Orthorhombic Li9SiGe2 from first principles

Li9SiGe2 was built from Fe3Ge (Fm-3m) by replacing Fe by Li, then replacing 33.3% of the Ge by Si in an ordered pattern.

Method
We optimised the atoms and lattice with plane-wave PBEsol in GPAW, keeping the symmetry. For comparison we relaxed it with the machine-learned potential MACE-MPA-0 and LDA (VASP).

Computing times, on virtual CPUs of a shared AMD EPYC server
Method | k-points | One run
PBEsol (GPAW) | 10×10×10 | 2.6 min on 4 CPUs
LDA (VASP) | 10×10×10 | not given
r2SCAN (VASP) | 10×10×10 | not given
MACE-MPA-0 | n/a | under 1 s on 1 CPU
One run is the wall time to compute the 12-atom cell from scratch, at fixed geometry with those k-points, plus any analysis of its bands, orbitals and charges, which differs between methods.

The density of states is a broadened average over interpolated bands, and can be 20% or more from the value at the Fermi level itself.

Structure
data_Li9SiGe2
_symmetry_space_group_name_H-M 'Immm'
_symmetry_Int_Tables_number 71
_cell_length_a 4.366
_cell_length_b 6.194
_cell_length_c 13.092
_cell_angle_alpha 90
_cell_angle_beta 90
_cell_angle_gamma 90
loop_
_atom_site_label
_atom_site_fract_x
_atom_site_fract_y
_atom_site_fract_z
Li1 0 0 0.3341
Li2 0 0 0
Li3 0 0.2511 0.166
Li4 0 0.2477 0.5
Si1 0 0.5 0
Ge1 0.5 0 0.1665

Properties
Formation energy (eV/atom): PBEsol gives −0.292, MACE-MPA-0 gives −0.288, LDA gives −0.347
Volume per atom (Å³): PBEsol gives 14.75, MACE-MPA-0 gives 15.07, LDA gives 13.94
Bulk modulus (GPa): MACE-MPA-0 gives 29
Density of states within 0.4 eV of E_F (states/eV per atom): PBEsol gives 0.33, LDA gives 0.32

It has no band gap in PBEsol, and the states at the Fermi level are mainly Ge p and Si p. In VASP, PBEsol gives a volume per atom of 14.45 Å³.

Stability
At 0 K, MACE-MPA-0 finds no imaginary vibration in a supercell of 48 atoms.